Crystal record: Mo2TiS3Te3 (P3m1)

This crystal was built from Hf2TiS3Te3 (P3m1; itself made from HfS2 by substitution) by replacing Hf by Mo.

The geometry is from rev-vdW-DF2 (VASP, 450 eV cutoff) under symmetry constraints.

Computing times, on virtual CPUs of a shared server
Method | k-points | One run
rev-vdW-DF2 (VASP) | 10×10×2 | 2.1 min on 4 CPUs
LAK (VASP) | 10×10×2 | 27 min on 2 CPUs
One run is the wall time to compute the 9-atom cell from scratch, at fixed geometry with those k-points, plus any analysis of its bands, orbitals and charges, which differs between methods.

A machine-learned potential finds that this structure, once disturbed, distorts and gains at least 75 meV per atom. The density of states is a broadened average over interpolated bands, and can be 20% or more from the value at the Fermi level itself. The formation energy's elemental references include the S8 molecule.

{"space_group": "P3m1 (No. 156)", "abc_angstrom": [3.403, 3.403, 19.305], "angles": [90, 90, 120], "sites": [["S", "1c", 0.6667, 0.3333, 0.3998], ["S", "1c", 0.6667, 0.3333, 0.1098], ["S", "1b", 0.3333, 0.6667, 0.2474], ["Ti", "1a", 0, 0, 0.6492], ["Te", "1c", 0.6667, 0.3333, 0.7478], ["Te", "1b", 0.3333, 0.6667, 0.9346], ["Te", "1b", 0.3333, 0.6667, 0.5511], ["Mo", "1a", 0, 0, 0.0367], ["Mo", "1a", 0, 0, 0.3236]]}

Property | rev-vdW-DF2
Formation energy (eV/atom) | −0.562
Volume per atom (Å³) | 21.51
Density of states at E_F (states/eV per atom) | 0.51

It has no band gap in rev-vdW-DF2, and the states at the Fermi level are mainly Mo d and Ti d.